Relaxed structures: Pt3Pb

In Pt3Pb, one Pb atom in 8 was replaced by Al, Cd or Sb. All runs used one cell of 32 atoms, in which the atoms and the lattice relaxed.

Pt3Pb (Pm-3m), relaxed in rev-vdW-DF2 (CP2K):
{"group": "Pm-3m", "cell": {"a": 4.128}, "sites": [["Pb", "1a", 0, 0, 0], ["Pt", "3c", 0, 0.5, 0.5]]}

Al substituting for Pb in Pt3Pb (Pm-3m), 1 in 8, relaxed in PBEsol (VASP):
{"group": "Pm-3m", "cell": {"a": 8.093}, "sites": [["Al", "1a", 0, 0, 0], ["Pb", "1b", 0.5, 0.5, 0.5], ["Pb", "3c", 0, 0.5, 0.5], ["Pb", "3d", 0, 0, 0.5], ["Pt", "12i", 0, 0.2423, 0.2423], ["Pt", "12j", 0.2483, 0.2483, 0.5]]}

Al substituting for Pb in Pt3Pb (Pm-3m), 1 in 8, relaxed in rev-vdW-DF2 (CP2K):
{"group": "Pm-3m", "cell": {"a": 8.206}, "sites": [["Al", "1a", 0, 0, 0], ["Pb", "1b", 0.5, 0.5, 0.5], ["Pb", "3c", 0, 0.5, 0.5], ["Pb", "3d", 0, 0, 0.5], ["Pt", "12i", 0, 0.241, 0.241], ["Pt", "12j", 0.2481, 0.2481, 0.5]]}

Cd substituting for Pb in Pt3Pb (Pm-3m), 1 in 8, relaxed in PBEsol (VASP):
{"group": "Pm-3m", "cell": {"a": 8.113}, "sites": [["Cd", "1a", 0, 0, 0], ["Pb", "1b", 0.5, 0.5, 0.5], ["Pb", "3c", 0, 0.5, 0.5], ["Pb", "3d", 0, 0, 0.5], ["Pt", "12i", 0, 0.2473, 0.2473], ["Pt", "12j", 0.2494, 0.2494, 0.5]]}

Cd substituting for Pb in Pt3Pb (Pm-3m), 1 in 8, relaxed in rev-vdW-DF2 (CP2K):
{"group": "Pm-3m", "cell": {"a": 8.228}, "sites": [["Cd", "1a", 0, 0, 0], ["Pb", "1b", 0.5, 0.5, 0.5], ["Pb", "3c", 0, 0.5, 0.5], ["Pb", "3d", 0, 0, 0.5], ["Pt", "12i", 0, 0.2463, 0.2463], ["Pt", "12j", 0.2491, 0.2491, 0.5]]}

Sb substituting for Pb in Pt3Pb (Pm-3m), 1 in 8, relaxed in PBEsol (VASP):
{"group": "Pm-3m", "cell": {"a": 8.127}, "sites": [["Pb", "1b", 0.5, 0.5, 0.5], ["Pb", "3c", 0, 0.5, 0.5], ["Pb", "3d", 0, 0, 0.5], ["Pt", "12i", 0, 0.2472, 0.2472], ["Pt", "12j", 0.2493, 0.2493, 0.5], ["Sb", "1a", 0, 0, 0]]}

Sb substituting for Pb in Pt3Pb (Pm-3m), 1 in 8, relaxed in r2SCAN (VASP):
{"group": "Pm-3m", "cell": {"a": 8.173}, "sites": [["Pb", "1b", 0.5, 0.5, 0.5], ["Pb", "3c", 0, 0.5, 0.5], ["Pb", "3d", 0, 0, 0.5], ["Pt", "12i", 0, 0.2471, 0.2471], ["Pt", "12j", 0.2493, 0.2493, 0.5], ["Sb", "1a", 0, 0, 0]]}

Sb substituting for Pb in Pt3Pb (Pm-3m), 1 in 8, relaxed in rev-vdW-DF2 (CP2K):
{"group": "Pm-3m", "cell": {"a": 8.247}, "sites": [["Pb", "1b", 0.5, 0.5, 0.5], ["Pb", "3c", 0, 0.5, 0.5], ["Pb", "3d", 0, 0, 0.5], ["Pt", "12i", 0, 0.2475, 0.2475], ["Pt", "12j", 0.2493, 0.2493, 0.5], ["Sb", "1a", 0, 0, 0]]}
